Relaxed structures: ScGaN2

One point defect at a time was put into strained ScGaN2: Sc-on-Ga antisite; O interstitial; H interstitial. The perfect cell has 32 atoms. Its lattice was held, and the atoms relaxed.

ScGaN2 (Cm), under +1% of biaxial strain in the (11-20) plane, relaxed in PBE (VASP):
{"group": "Cm", "cell": {"a": 5.932, "b": 3.363, "c": 5.366, "beta": 90.0}, "sites": [["Ga", "2a", 0.1669, 0.5, 0.0006], ["N", "2a", 0.1682, 0.5, 0.3687], ["N", "2a", 0.499, 0.5, 0.8919], ["Sc", "2a", 0.4992, 0.5, 0.4888]]}

A neutral Sc-on-Ga antisite in ScGaN2 (Cm), under +1% of biaxial strain in the (11-20) plane, 32-atom cell, relaxed in PBE (VASP):
32
Lattice="-5.3661 5.9321 0 -5.3661 -5.9321 0 5.3661 0 6.726" pbc="T T T"
Ga -5.364 -3.974 0.011
N -10.204 -0.019 0.013
Sc -8.036 0.001 0.001
N -1.972 1.998 0.014
N -4.722 -3.066 1.681
Sc -2.573 -3.007 1.681
N -7.374 -0.991 1.681
Sc -5.292 -0.993 1.681
N -2.064 -1.006 1.681
Ga -0.049 -1.002 1.681
N -4.837 2.972 1.681
Sc -2.668 2.979 1.681
N 0.528 -0.019 3.35
N -1.972 1.998 3.349
N -1.971 -3.989 3.391
Sc -8.036 0.001 3.362
Sc -2.583 0.027 3.392
N -4.729 0.066 3.445
Ga -5.363 1.984 3.405
Ga 0.003 1.958 3.352
Sc -2.622 -2.956 5.047
Ga -5.367 -0.981 5.047
Ga -0.001 -0.981 5.042
Sc -2.622 2.976 5.042
N 0.583 2.99 5.022
N -1.975 4.934 5.018
N 0.583 -2.942 5.067
N -1.975 -0.998 5.071
N 0.637 0.066 6.644
Sc 2.783 0.027 6.697
N -1.971 1.943 6.698
Ga 0.003 1.984 6.684

A neutral O interstitial in ScGaN2 (Cm), under +1% of biaxial strain in the (11-20) plane, 32-atom cell, relaxed in PBE (VASP):
33
Lattice="-5.3661 5.9321 0 -5.3661 -5.9321 0 5.3661 0 6.726" pbc="T T T"
Sc -8.011 -0.011 0
Ga -5.423 2.092 0.078
N -4.708 0.29 0.523
Ga -0.024 -0.988 1.631
N -4.819 -2.961 1.691
Sc -2.667 -2.984 1.687
N -7.391 -1.016 1.691
N -1.987 -1.047 1.694
Sc -2.662 2.943 1.673
N -4.818 3.02 1.725
Ga -5.43 -1.026 1.83
Sc -2.668 -0.007 3.33
N 0.532 -0.015 3.25
Ga -5.411 1.894 3.341
N -2.02 -4.012 3.356
N -4.799 -0.033 3.429
N -2.006 1.946 3.354
Ga -0.043 1.941 3.364
Sc -2.681 5.897 3.39
Ga -0.114 -1.208 4.693
N 0.552 -3.056 4.955
Sc -2.661 -2.999 5.037
N -1.997 -1.017 5.03
Sc -2.649 2.962 5.035
N -1.921 4.876 5.007
Ga -5.364 -1.022 5.054
N 0.565 2.922 5.066
O 1.01 -0.391 5.994
Ga -0.014 -3.944 6.704
N -4.809 0.003 6.71
Sc 2.85 -0.008 6.725
N -2.022 1.956 6.725
N 3.403 1.992 6.711

A neutral H interstitial in ScGaN2 (Cm), under +1% of biaxial strain in the (11-20) plane, 32-atom cell, relaxed in PBE (VASP):
33
Lattice="-5.3661 5.9321 0 -5.3661 -5.9321 0 5.3661 0 6.726" pbc="T T T"
Ga -5.322 -3.77 0
N -10.32 0 0
Sc -8.15 0.015 0
N -5.043 0.011 0
H -4.019 0.003 0
Sc -1.729 0.006 0
N -7.437 1.967 0
Ga -5.47 2.02 0
N -1.949 2.031 0
Sc -2.673 -2.954 1.696
N -4.82 -2.904 1.72
N -7.457 -0.981 1.672
Ga -5.486 -0.993 1.716
N -1.948 -1.034 1.731
N -4.817 2.912 1.688
Sc -2.674 2.958 1.676
Ga 0.051 -1.088 1.819
N -4.822 0.005 3.32
Sc -2.681 0.013 3.338
N -2.013 -3.97 3.374
N 0.544 0.005 3.406
Sc 2.685 0.013 3.388
Ga -5.411 1.954 3.37
N -2.013 1.962 3.352
Ga -0.045 1.954 3.356
Ga -5.315 -1.088 4.907
Sc -2.674 -2.975 5.05
N 0.546 -2.904 5.006
Ga -0.12 -0.993 5.01
N 0.549 2.912 5.038
Sc -2.673 2.978 5.03
N -1.948 4.898 4.995
N -2.091 -0.981 5.054
